Relaxed structures: Sr2Pt4PdGa3

In Sr2Pt4PdGa3, one Ga atom in 12 (8-fold site) was replaced by Si, Zn or Cd. All runs used one cell of 40 atoms, in which the atoms and the lattice relaxed.

Si substituting for Ga (8-fold site) in Sr2Pt4PdGa3 (P-4m2), 1 in 12, relaxed in r2SCAN:
{"group": "I-4m2", "cell": {"a": 8.429, "c": 21.933}, "sites": [["Ga", "2b", 0, 0, 0.5], ["Ga", "4f", 0, 0.5, 0.5023], ["Ga", "8i", 0, 0.2472, 0.31], ["Ga", "8i", 0, 0.2514, 0.8186], ["Pd", "8g", 0.2298, 0.2298, 0.5], ["Pt", "2c", 0, 0.5, 0.25], ["Pt", "2d", 0, 0.5, 0.75], ["Pt", "4e", 0, 0, 0.2457], ["Pt", "8h", 0.2449, 0.2551, 0.75], ["Pt", "8i", 0, 0.2378, 0.9341], ["Pt", "8i", 0, 0.2513, 0.42], ["Si", "2a", 0, 0, 0], ["Sr", "8i", 0, 0.2507, 0.622], ["Sr", "8i", 0, 0.2521, 0.121]]}

Si substituting for Ga (8-fold site) in Sr2Pt4PdGa3 (P-4m2), 1 in 12, relaxed in PBEsol:
{"group": "I-4m2", "cell": {"a": 8.328, "c": 21.975}, "sites": [["Ga", "2b", 0, 0, 0.5], ["Ga", "4f", 0, 0.5, 0.5016], ["Ga", "8i", 0, 0.247, 0.3115], ["Ga", "8i", 0, 0.2514, 0.8189], ["Pd", "8g", 0.2336, 0.2336, 0.5], ["Pt", "2c", 0, 0.5, 0.25], ["Pt", "2d", 0, 0.5, 0.75], ["Pt", "4e", 0, 0, 0.2462], ["Pt", "8h", 0.2457, 0.2543, 0.75], ["Pt", "8i", 0, 0.2376, 0.9332], ["Pt", "8i", 0, 0.2509, 0.4214], ["Si", "2a", 0, 0, 0], ["Sr", "8i", 0, 0.251, 0.6217], ["Sr", "8i", 0, 0.2522, 0.1217]]}

Zn substituting for Ga (8-fold site) in Sr2Pt4PdGa3 (P-4m2), 1 in 12, relaxed in r2SCAN:
{"group": "I-4m2", "cell": {"a": 8.408, "c": 22.056}, "sites": [["Ga", "2b", 0, 0, 0.5], ["Ga", "4f", 0, 0.5, 0.0014], ["Ga", "8i", 0, 0.2499, 0.8126], ["Ga", "8i", 0, 0.2511, 0.3157], ["Pd", "8g", 0.2403, 0.2403, 0], ["Pt", "2c", 0, 0.5, 0.25], ["Pt", "2d", 0, 0.5, 0.75], ["Pt", "4e", 0, 0, 0.2514], ["Pt", "8h", 0.2481, 0.2519, 0.25], ["Pt", "8i", 0, 0.2499, 0.4279], ["Pt", "8i", 0, 0.2544, 0.923], ["Sr", "8i", 0, 0.2482, 0.1217], ["Sr", "8i", 0, 0.25, 0.6215], ["Zn", "2a", 0, 0, 0]]}

Zn substituting for Ga (8-fold site) in Sr2Pt4PdGa3 (P-4m2), 1 in 12, relaxed in PBEsol:
{"group": "I-4m2", "cell": {"a": 8.302, "c": 22.133}, "sites": [["Ga", "2b", 0, 0, 0.5], ["Ga", "4f", 0, 0.5, 0.0009], ["Ga", "8i", 0, 0.2498, 0.8138], ["Ga", "8i", 0, 0.2511, 0.3162], ["Pd", "8g", 0.2426, 0.2426, 0], ["Pt", "2c", 0, 0.5, 0.25], ["Pt", "2d", 0, 0.5, 0.75], ["Pt", "4e", 0, 0, 0.2511], ["Pt", "8h", 0.2485, 0.2515, 0.25], ["Pt", "8i", 0, 0.2497, 0.4275], ["Pt", "8i", 0, 0.2542, 0.9238], ["Sr", "8i", 0, 0.2483, 0.1214], ["Sr", "8i", 0, 0.25, 0.6218], ["Zn", "2a", 0, 0, 0]]}

Cd substituting for Ga (8-fold site) in Sr2Pt4PdGa3 (P-4m2), 1 in 12, relaxed in r2SCAN:
{"group": "I-4m2", "cell": {"a": 8.418, "c": 22.155}, "sites": [["Cd", "2a", 0, 0, 0], ["Ga", "2b", 0, 0, 0.5], ["Ga", "4f", 0, 0.5, 0.0019], ["Ga", "8i", 0, 0.2506, 0.8124], ["Ga", "8i", 0, 0.2513, 0.315], ["Pd", "8g", 0.2447, 0.2447, 0], ["Pt", "2c", 0, 0.5, 0.25], ["Pt", "2d", 0, 0.5, 0.75], ["Pt", "4e", 0, 0, 0.2509], ["Pt", "8h", 0.2483, 0.2517, 0.25], ["Pt", "8i", 0, 0.2504, 0.4266], ["Pt", "8i", 0, 0.2634, 0.9222], ["Sr", "8i", 0, 0.2482, 0.6223], ["Sr", "8i", 0, 0.2484, 0.1224]]}

Cd substituting for Ga (8-fold site) in Sr2Pt4PdGa3 (P-4m2), 1 in 12, relaxed in PBEsol:
{"group": "I-4m2", "cell": {"a": 8.307, "c": 22.253}, "sites": [["Cd", "2a", 0, 0, 0], ["Ga", "2b", 0, 0, 0.5], ["Ga", "4f", 0, 0.5, 0.0016], ["Ga", "8i", 0, 0.2506, 0.8135], ["Ga", "8i", 0, 0.2514, 0.3156], ["Pd", "8g", 0.2462, 0.2462, 0], ["Pt", "2c", 0, 0.5, 0.25], ["Pt", "2d", 0, 0.5, 0.75], ["Pt", "4e", 0, 0, 0.2507], ["Pt", "8h", 0.2487, 0.2513, 0.25], ["Pt", "8i", 0, 0.2501, 0.4263], ["Pt", "8i", 0, 0.2635, 0.9228], ["Sr", "8i", 0, 0.248, 0.6226], ["Sr", "8i", 0, 0.2481, 0.1221]]}
